Relaxed structures: Zr2TiVS8

One point defect at a time was put into Zr2TiVS8: S vacancy (site 1 of 4); Ti-on-Zr antisite; H interstitial. The perfect cell has 36 atoms. Its lattice was held, and the atoms relaxed.

Zr2TiVS8 (P-3m1), spin-polarized, relaxed in rVV10:
{"group": "P-3m1", "cell": {"a": 3.558, "c": 22.939}, "sites": [["S", "2d", "1/3", "2/3", 0.1815], ["S", "2d", "1/3", "2/3", 0.4401], ["S", "2d", "1/3", "2/3", 0.6853], ["S", "2d", "1/3", "2/3", 0.9421], ["Ti", "1b", 0, 0, 0.5], ["V", "1a", 0, 0, 0], ["Zr", "2c", 0, 0, 0.2481]]}

A neutral S vacancy (site 1 of 4) in Zr2TiVS8 (P-3m1), 36-atom cell, spin-polarized, relaxed in r2SCAN+D3(BJ):
{"group": "P31m", "cell": {"a": 6.101, "c": 22.867}, "sites": [["S", "1a", 0, 0, 0.1822], ["S", "1a", 0, 0, 0.6859], ["S", "1a", 0, 0, 0.9431], ["S", "2b", "1/3", "2/3", 0.1822], ["S", "2b", "1/3", "2/3", 0.4398], ["S", "2b", "1/3", "2/3", 0.6855], ["S", "2b", "1/3", "2/3", 0.9424], ["S", "3c", 0, 0.6667, 0.0573], ["S", "3c", 0, 0.6667, 0.8176], ["S", "3c", 0, 0.6672, 0.3142], ["S", "3c", 0, 0.7008, 0.5568], ["Ti", "3c", 0, 0.3918, 0.5039], ["V", "3c", 0, 0.3359, 0], ["Zr", "3c", 0, 0.3334, 0.2477], ["Zr", "3c", 0, 0.3336, 0.752]]}

A neutral S vacancy (site 1 of 4) in Zr2TiVS8 (P-3m1), 36-atom cell, spin-polarized, relaxed in rVV10:
{"group": "P31m", "cell": {"a": 6.162, "c": 22.939}, "sites": [["S", "1a", 0, 0, 0.0578], ["S", "1a", 0, 0, 0.3145], ["S", "1a", 0, 0, 0.8182], ["S", "2b", "1/3", "2/3", 0.058], ["S", "2b", "1/3", "2/3", 0.315], ["S", "2b", "1/3", "2/3", 0.5615], ["S", "2b", "1/3", "2/3", 0.8182], ["S", "3c", 0, 0.2987, 0.4429], ["S", "3c", 0, 0.3328, 0.6851], ["S", "3c", 0, 0.3333, 0.1817], ["S", "3c", 0, 0.3333, 0.9421], ["Ti", "3c", 0, 0.6066, 0.4963], ["V", "3c", 0, 0.6661, 0], ["Zr", "3c", 0, 0.6664, 0.2479], ["Zr", "3c", 0, 0.6666, 0.7521]]}

A neutral Ti-on-Zr antisite in Zr2TiVS8 (P-3m1), 36-atom cell, spin-polarized, relaxed in r2SCAN+D3(BJ) (doubtful: the cells may differ in a second way, such as a distortion that only some of them made, so their differences needn't come from the stated change):
{"group": "P31m", "cell": {"a": 6.101, "c": 22.867}, "sites": [["S", "3c", 0, 0.3198, 0.3116], ["S", "3c", 0, 0.333, 0.0583], ["S", "3c", 0, 0.3333, 0.5582], ["S", "3c", 0, 0.3337, 0.818], ["S", "3c", 0, 0.6666, 0.4395], ["S", "3c", 0, 0.667, 0.686], ["S", "3c", 0, 0.6685, 0.944], ["S", "3c", 0, 0.6804, 0.1842], ["Ti", "1a", 0, 0, 0.248], ["Ti", "1a", 0, 0, 0.4989], ["Ti", "2b", "1/3", "2/3", 0.4988], ["V", "1a", 0, 0, 0.9919], ["V", "2b", "1/3", "2/3", 0.0062], ["Zr", "1a", 0, 0, 0.7522], ["Zr", "2b", "1/3", "2/3", 0.2479], ["Zr", "2b", "1/3", "2/3", 0.7519]]}

A neutral Ti-on-Zr antisite in Zr2TiVS8 (P-3m1), 36-atom cell, spin-polarized, relaxed in rVV10 (doubtful: the cells may differ in a second way, such as a distortion that only some of them made, so their differences needn't come from the stated change):
{"group": "P31m", "cell": {"a": 6.162, "c": 22.939}, "sites": [["S", "3c", 0, 0.3197, 0.8161], ["S", "3c", 0, 0.331, 0.0566], ["S", "3c", 0, 0.3329, 0.5611], ["S", "3c", 0, 0.333, 0.3149], ["S", "3c", 0, 0.666, 0.9409], ["S", "3c", 0, 0.6662, 0.4412], ["S", "3c", 0, 0.6662, 0.1818], ["S", "3c", 0, 0.6797, 0.6875], ["Ti", "1a", 0, 0, 0.4998], ["Ti", "1a", 0, 0, 0.7515], ["Ti", "2b", "1/3", "2/3", 0.5018], ["V", "1a", 0, 0, 0.0089], ["V", "2b", "1/3", "2/3", 0.9932], ["Zr", "1a", 0, 0, 0.2481], ["Zr", "2b", "1/3", "2/3", 0.2485], ["Zr", "2b", "1/3", "2/3", 0.752]]}

A neutral H interstitial in Zr2TiVS8 (P-3m1), 36-atom cell, spin-polarized, relaxed in r2SCAN+D3(BJ) (doubtful: the cells may differ in a second way, such as a distortion that only some of them made, so their differences needn't come from the stated change):
{"group": "P31m", "cell": {"a": 6.101, "c": 22.867}, "sites": [["H", "1a", 0, 0, 0.4257], ["S", "3c", 0, 0.3326, 0.0555], ["S", "3c", 0, 0.3331, 0.3117], ["S", "3c", 0, 0.3334, 0.8169], ["S", "3c", 0, 0.3378, 0.5594], ["S", "3c", 0, 0.6663, 0.1798], ["S", "3c", 0, 0.6667, 0.685], ["S", "3c", 0, 0.6683, 0.9412], ["S", "3c", 0, 0.6689, 0.4384], ["Ti", "1a", 0, 0, 0.5055], ["Ti", "2b", "1/3", "2/3", 0.4983], ["V", "1a", 0, 0, 0.9892], ["V", "2b", "1/3", "2/3", 0.0034], ["Zr", "1a", 0, 0, 0.2455], ["Zr", "1a", 0, 0, 0.751], ["Zr", "2b", "1/3", "2/3", 0.2457], ["Zr", "2b", "1/3", "2/3", 0.751]]}

A neutral H interstitial in Zr2TiVS8 (P-3m1), 36-atom cell, spin-polarized, relaxed in rVV10 (doubtful: the cells may differ in a second way, such as a distortion that only some of them made, so their differences needn't come from the stated change):
{"group": "P31m", "cell": {"a": 6.162, "c": 22.939}, "sites": [["H", "1a", 0, 0, 0.5736], ["S", "3c", 0, 0.3309, 0.0596], ["S", "3c", 0, 0.3333, 0.3156], ["S", "3c", 0, 0.3334, 0.8207], ["S", "3c", 0, 0.3354, 0.5621], ["S", "3c", 0, 0.6634, 0.4398], ["S", "3c", 0, 0.6661, 0.9442], ["S", "3c", 0, 0.6665, 0.1825], ["S", "3c", 0, 0.6666, 0.6877], ["Ti", "1a", 0, 0, 0.494], ["Ti", "2b", "1/3", "2/3", 0.5017], ["V", "1a", 0, 0, 0.0119], ["V", "2b", "1/3", "2/3", 0.9964], ["Zr", "1a", 0, 0, 0.249], ["Zr", "1a", 0, 0, 0.7542], ["Zr", "2b", "1/3", "2/3", 0.2492], ["Zr", "2b", "1/3", "2/3", 0.7542]]}
